Tetragonal Pd2Zn3 from first principles

This crystal was derived from Pd2Cu3 (P4/mmm) by replacing Cu by Zn.

VASP relaxed the cell in LDA, with PBE PAW potentials (Zn, Pd), a 500 eV cutoff, Gaussian smearing of 0.1 eV. A copy was also relaxed with the machine-learned potential PET-OMat-S.

Computing times, on virtual CPUs of a shared server
Method | k-points | One run
LDA (VASP) | 11×11×2 | 3.7 min on 1 CPU
PET-OMat-S | n/a | under 1 s on 1 CPU
One run is the wall time to compute the 10-atom cell from scratch, at fixed geometry with those k-points, plus any analysis of its bands, orbitals and charges, which differs between methods.

The density of states is a broadened average over interpolated bands, and can be 20% or more from the value at the Fermi level itself.

The crystal is tetragonal (P4/mmm). Its primitive cell in fractional coordinates:
a, b, c = 2.834, 2.834, 16.714 Å; α, β, γ = 90°, 90°, 90°
Zn 0.5 0.5 0.1027
Zn 0.5 0.5 0.3009
Zn 0.5 0.5 0.5
Zn 0.5 0.5 0.6991
Zn 0.5 0.5 0.8973
Zn 0 0 0
Pd 0 0 0.2015
Pd 0 0 0.4004
Pd 0 0 0.5996
Pd 0 0 0.7985

At 0 K, LDA finds no imaginary vibration at the zone centre.

Formation energy (eV/atom): LDA gives −0.457, PET-OMat-S gives −0.450
Volume per atom (Å³): LDA gives 13.42, PET-OMat-S gives 14.59
Bulk modulus (GPa): PET-OMat-S gives 114
Density of states at E_F (states/eV per atom): LDA gives 0.23
Highest phonon at Γ (cm⁻¹): LDA gives 222, PET-OMat-S gives 195

It has no band gap in LDA, and the states at the Fermi level are mainly Pd d and Zn p.